Cs2I5Cl (R-3m)

Cs2I5Cl was derived from CsBr3 (R-3m) by replacing Br by Cl, then replacing 83.3% of the Cl by I in an ordered pattern.

The geometry is from r2SCAN (500 eV cutoff) under symmetry constraints. Values from the hybrid HSE06, PBEsol and the hybrid r2SCAN0 follow a separate relaxation.

Computing times, on virtual CPUs of a shared Intel Xeon server
Method | k-points | One run
r2SCAN | 5×5×5 | 2.8 min on 1 CPU
PBEsol | 5×5×5 | 1.9 min on 1 CPU
r2SCAN0 | 3×3×3 | 3.5 min on 2 CPUs
HSE06 | 3×3×3 | 2.3 min on 2 CPUs
One run is the wall time to compute the 8-atom cell from scratch, at fixed geometry with those k-points, plus any analysis of its bands, orbitals and charges, which differs between methods. Semilocal runs correct the energies, forces and stresses of r2SCAN0 and HSE06 for a coarse k-mesh, and a single run's time leaves them out.

The r2SCAN0 k-mesh misses a band edge, which was reached by a step of 0.08 eV along the r2SCAN bands. Spin-orbit coupling is left out of the properties listed below, though the crystal holds I. The formation energy's elemental references include the I2 molecule. r2SCAN0 is a global hybrid on r2SCAN. r2SCAN0 typically makes a semiconductor's gap 0.7 eV too wide. The HSE06 k-mesh is coarse, which can put its gap about 0.05 eV off.

data_Cs2I5Cl
_symmetry_space_group_name_H-M 'R-3m'
_symmetry_Int_Tables_number 166
_cell_length_a 6.945
_cell_length_b 6.945
_cell_length_c 26.822
_cell_angle_alpha 90
_cell_angle_beta 90
_cell_angle_gamma 120
loop_
_atom_site_label
_atom_site_fract_x
_atom_site_fract_y
_atom_site_fract_z
Cl1 0 0 0.5
I1 0 0 0
I2 0 0 0.4008
I3 0 0 0.1092
Cs1 0 0 0.2523

At 0 K, r2SCAN finds a vibration that is very soft or unstable. Its r2SCAN energy of mixing from CsCl3 and CsI3 in the R-3m structure is +57 meV/atom.

Property | r2SCAN | HSE06 | PBEsol | r2SCAN0
Band gap (eV) | 1.69 | 2.39 | 1.49 | 3.17
Formation energy (eV/atom) | −1.078 | −0.928 | −1.009 | n/a
Volume per atom (Å³) | 46.69 | 48.79 | 43.42 | 46.22
Mean static permittivity | 10.1 | n/a | 10.7 | n/a
Harmonic-mean electron mass (m_e) | 1.813 | 1.919 | 1.901 | n/a
Harmonic-mean hole mass (m_e) | 1.95 | 2.04 | 1.30 | n/a

In r2SCAN the gap is indirect; the valence edge is mainly I p; the conduction edge is mainly I p and Cl p.